Relaxed structures: Ge4SSe3

The amount of Al in Ge4SSe3 was varied, by putting it in place of one Ge atom (site 4 of 4) in cells of 32, 16 and 8 atoms. In each cell the atoms and the lattice relaxed.

Ge4SSe3 (Pm), relaxed in r2SCAN+rVV10 (VASP):
{"group": "Pm", "cell": {"a": 4.52, "b": 3.755, "c": 10.87, "beta": 90.32}, "sites": [["Ge", "1a", 0.6359, 0, 0.6207], ["Ge", "1a", 0.8847, 0, 0.1258], ["Ge", "1b", 0.105, 0.5, 0.8679], ["Ge", "1b", 0.3901, 0.5, 0.3798], ["S", "1b", 0.9804, 0.5, 0.6517], ["Se", "1a", 0.0123, 0, 0.3564], ["Se", "1a", 0.4836, 0, 0.8478], ["Se", "1b", 0.508, 0.5, 0.1499]]}

Al substituting for Ge (site 4 of 4) in Ge4SSe3 (Pm), 6.25% Al, spin-polarized, relaxed in r2SCAN+rVV10 (VASP):
32
Lattice="9.0854 0 0.0535 4.5427 -7.489 0.0268 4.4761 0 -10.7148" pbc="T T T"
Ge 9.521 -5.617 -9.286
Ge 14.067 -5.617 -9.261
Ge 9.518 -1.878 -9.262
Ge 14.061 -1.866 -9.235
Se 6.694 -3.739 -9.084
Se 11.236 -0.005 -9.057
Se 11.227 -7.479 -9.004
Se 11.227 -3.754 -9.004
S 8.937 -5.617 -6.942
S 13.526 -5.617 -6.907
S 4.406 -1.885 -6.946
S 8.949 -1.86 -6.92
Ge 7.394 -3.732 -6.608
Ge 2.851 -0.013 -6.635
Ge 11.941 -7.431 -6.512
Ge 11.941 -3.802 -6.512
Ge 6.285 -5.617 -4.081
Ge 6.29 -1.886 -4.1
Ge 10.833 -1.859 -4.073
Al 10.703 -5.617 -3.991
Se 13.664 -7.487 -3.756
Se 4.579 -3.746 -3.81
Se 9.138 -3.736 -3.814
Se 4.595 -0.008 -3.841
Se 6.843 -5.617 -1.579
Se 11.409 -5.617 -1.613
Se 2.292 -1.864 -1.616
Se 6.835 -1.881 -1.59
Ge 3.995 -3.731 -1.304
Ge 8.542 -3.744 -1.291
Ge 4 0 -1.318
Ge 8.538 -0.013 -1.277

Al substituting for Ge (site 4 of 4) in Ge4SSe3 (Pm), 6.25% Al, spin-polarized, relaxed in rev-vdW-DF2 (VASP):
32
Lattice="8.7442 0 0.0508 4.3721 -7.6509 0.0254 4.3118 0 -10.8137" pbc="T T T"
Ge 9.147 -5.738 -9.386
Ge 9.146 -1.915 -9.357
Ge 13.52 -5.738 -9.348
Ge 13.518 -1.911 -9.332
Se 10.893 -7.645 -9.175
Se 6.523 -3.821 -9.204
Se 10.893 -3.832 -9.175
Se 10.895 -0.005 -9.179
S 8.715 -5.738 -6.989
S 13.075 -5.738 -6.951
S 4.327 -1.922 -6.99
S 8.7 -1.903 -6.964
Ge 7.135 -3.819 -6.671
Ge 2.763 -0.007 -6.697
Ge 11.469 -7.61 -6.621
Ge 11.469 -3.866 -6.621
Ge 6.02 -5.738 -4.15
Ge 6.048 -1.939 -4.145
Ge 10.42 -1.886 -4.12
Se 8.77 -7.623 -3.868
Al 10.414 -5.738 -3.925
Se 8.77 -3.853 -3.868
Se 4.271 -3.844 -3.866
Se 13.016 -7.632 -3.815
Se 6.495 -5.738 -1.596
Se 2.123 -1.893 -1.611
Se 6.495 -1.933 -1.586
Se 10.902 -5.738 -1.489
Ge 8.227 -7.642 -1.293
Ge 3.859 -3.798 -1.283
Ge 8.227 -3.835 -1.293
Ge 8.231 -0.027 -1.257

Al substituting for Ge (site 4 of 4) in Ge4SSe3 (Pm), 12.5% Al, relaxed in r2SCAN+rVV10 (VASP):
16
Lattice="-4.7129 -3.734 -0.0077 4.7129 -3.734 0.0077 0.0247 -3.734 10.2505" pbc="T T T"
Ge 0.641 -1.867 1.26
Ge 0.596 -5.601 1.393
Se 2.304 -3.75 1.687
Se -2.409 -3.718 1.679
S -0.011 -1.867 3.602
S -0.088 -5.601 3.755
Ge -1.604 -7.659 4.179
Ge -1.604 -3.543 4.179
Al 1.433 -5.601 5.733
Ge -2.878 -5.601 6.271
Se 0.112 -7.504 6.551
Se 0.112 -3.698 6.551
Se 2.445 -5.601 8.367
Se -2.282 -5.601 8.73
Ge -0.641 -7.53 9.029
Ge 4.072 -7.406 9.037

Al substituting for Ge (site 4 of 4) in Ge4SSe3 (Pm), 12.5% Al, relaxed in rev-vdW-DF2 (VASP):
16
Lattice="-4.5967 -3.7882 -0.0228 4.5967 -3.7882 0.0228 0.0567 -3.7882 10.3863" pbc="T T T"
Ge 0.624 -1.894 1.254
Ge 0.576 -5.682 1.392
Se -2.281 -3.766 1.629
Se 2.316 -3.811 1.652
S 0.085 -1.894 3.657
S -0.044 -5.682 3.816
Ge -1.549 -7.773 4.201
Ge -1.549 -3.592 4.201
Al 1.42 -5.682 5.865
Ge -2.755 -5.682 6.363
Se 0.078 -7.613 6.639
Se 0.078 -3.751 6.639
Se 2.346 -5.682 8.524
Se -2.278 -5.682 8.873
Ge -0.606 -7.634 9.182
Ge 3.991 -7.519 9.204

Al substituting for Ge (site 4 of 4) in Ge4SSe3 (Pm), 25% Al, relaxed in r2SCAN+rVV10 (VASP) (doubtful: two programs disagree under rev-vdW-DF2):
8
Lattice="0 -3.6266 0 -4.6258 0 -0.0792 -0.2109 0 -10.838" pbc="T T T"
Ge -3.919 -1.813 -10.267
Se -2.493 0 -9.233
S -0.156 -1.813 -7.011
Ge -1.475 0 -5.866
Al -3.462 -1.813 -5.215
Se -4.589 0 -3.964
Se -2.335 -1.813 -1.582
Ge -0.917 0 -0.532

Al substituting for Ge (site 4 of 4) in Ge4SSe3 (Pm), 25% Al, relaxed in rev-vdW-DF2 (VASP) (doubtful: two programs disagree under rev-vdW-DF2):
8
Lattice="0 -3.6653 0 -4.706 0 -0.0829 -0.2275 0 -10.5827" pbc="T T T"
Ge -4.001 -1.833 -9.925
Se -2.517 0 -8.958
S -0.155 -1.833 -6.88
Ge -1.518 0 -5.773
Al -3.524 -1.833 -5.067
Se -4.672 0 -3.84
Se -2.405 -1.833 -1.606
Ge -0.942 0 -0.613
